Cubic PbSrHfNbO6 from first principles

This crystal was modelled from BaSrHfSnO6 (F-43m) by replacing Sn by Zr, then replacing Ba by Pb, then replacing Zr by Nb.

We optimised the atoms and lattice with plane-wave PBEsol in GPAW, keeping the symmetry. For comparison we relaxed it with the machine-learned potential MACE-MPA-0 and PBE (Quantum ESPRESSO).

Computing times, on virtual CPUs of a shared server
Method | k-points | One run
PBEsol (GPAW) | 7×7×7 | 2.6 min on 2 CPUs
PBE (Quantum ESPRESSO) | 7×7×7 | not given
LAK (VASP) | 7×7×7 | not given
MACE-MPA-0 | n/a | under 1 s on 1 CPU
One run is the wall time to compute the 10-atom cell from scratch, at fixed geometry with those k-points, plus any analysis of its bands, orbitals and charges, which differs between methods.

A machine-learned potential finds that this structure, once disturbed, distorts and gains at least 11 meV per atom. The density of states is a broadened average over interpolated bands, and can be 20% or more from the value at the Fermi level itself.

The crystal is cubic (F-43m). Its primitive cell in JSON:
{"lattice_angstrom": [[0.0, 4.0708, 4.0708], [4.0708, 0.0, 4.0708], [4.0708, 4.0708, 0.0]], "species": ["O", "O", "O", "O", "O", "O", "Sr", "Nb", "Pb", "Hf"], "fractional": [[0.7456, 0.2544, 0.2544], [0.2544, 0.7456, 0.7456], [0.2544, 0.7456, 0.2544], [0.7456, 0.2544, 0.7456], [0.2544, 0.2544, 0.7456], [0.7456, 0.7456, 0.2544], [0.25, 0.25, 0.25], [0.5, 0.5, 0.5], [0.75, 0.75, 0.75], [0.0, 0.0, 0.0]]}

Property | PBEsol | MACE-MPA-0 | PBE
Formation energy (eV/atom) | −2.702 | −2.785 | −2.641
Volume per atom (Å³) | 13.49 | 14.12 | 13.92
Density of states at E_F (states/eV per atom) | 0.34 | n/a | 0.36

It has no band gap in PBEsol.

At 0 K, MACE-MPA-0 finds it unstable, with imaginary vibration at the zone centre (down to 120i cm⁻¹).